Relaxed structures: Al2O3

Films of Al2O3 with (100) faces were cut to different thicknesses. Each has the bulk's composition, and bare surfaces. The in-plane lattice was held at the bulk's, and all atoms relaxed.

The (100) surface of Al2O3 (C2/m), 5.8 Å film, relaxed in LDA (CP2K):
10
Lattice="2.8871 0 0 0 5.5808 0 0 0 17.0282" pbc="T T F"
O 1.444 1.616 6.586
O 1.444 4.02 6.586
Al 0 2.818 6.86
Al 1.444 0.027 7.352
O 0 0.027 8.344
O 0 2.818 8.684
Al 1.444 2.818 9.676
Al 0 0.027 10.168
O 1.444 1.229 10.442
O 1.444 4.406 10.442

The (100) surface of Al2O3 (C2/m), 11.6 Å film, relaxed in LDA (CP2K):
20
Lattice="2.8871 0 0 0 5.5808 0 0 0 22.8274" pbc="T T F"
O 1.444 1.606 6.682
O 1.444 4.027 6.663
Al 0 2.819 6.915
Al 1.444 0.021 7.48
O 0 0.008 8.484
O 0 2.838 8.728
Al 1.444 2.805 9.693
Al 0 0.081 10.35
O 1.444 1.252 10.468
O 1.444 4.36 10.539
O 0 5.489 12.289
O 0 3.016 12.36
Al 1.444 4.187 12.477
Al 0 1.463 13.134
O 1.444 1.43 14.1
O 1.444 4.259 14.343
Al 0 4.247 15.347
Al 1.444 1.449 15.912
O 0 2.662 16.146
O 0 0.241 16.165

The (100) surface of Al2O3 (C2/m), 17.4 Å film, relaxed in LDA (CP2K):
30
Lattice="2.8871 0 0 0 5.5808 0 0 0 28.6267" pbc="T T F"
O 1.444 4.029 6.731
O 1.444 1.608 6.753
Al 0 2.822 6.983
Al 1.444 0.023 7.553
O 0 0.007 8.557
O 0 2.845 8.794
Al 1.444 2.806 9.757
Al 0 0.092 10.426
O 1.444 1.253 10.526
O 1.444 4.355 10.616
O 0 5.499 12.363
O 0 3 12.458
Al 1.444 4.182 12.533
Al 0 1.454 13.267
O 1.444 1.409 14.245
O 1.444 4.282 14.381
Al 0 4.237 15.36
Al 1.444 1.509 16.094
O 0 2.691 16.169
O 0 0.191 16.264
O 1.444 1.336 18.01
O 1.444 4.437 18.101
Al 0 0.018 18.2
Al 1.444 2.885 18.869
O 0 2.846 19.832
O 0 0.103 20.07
Al 1.444 0.087 21.074
Al 0 2.868 21.644
O 1.444 1.661 21.896
O 1.444 4.083 21.874
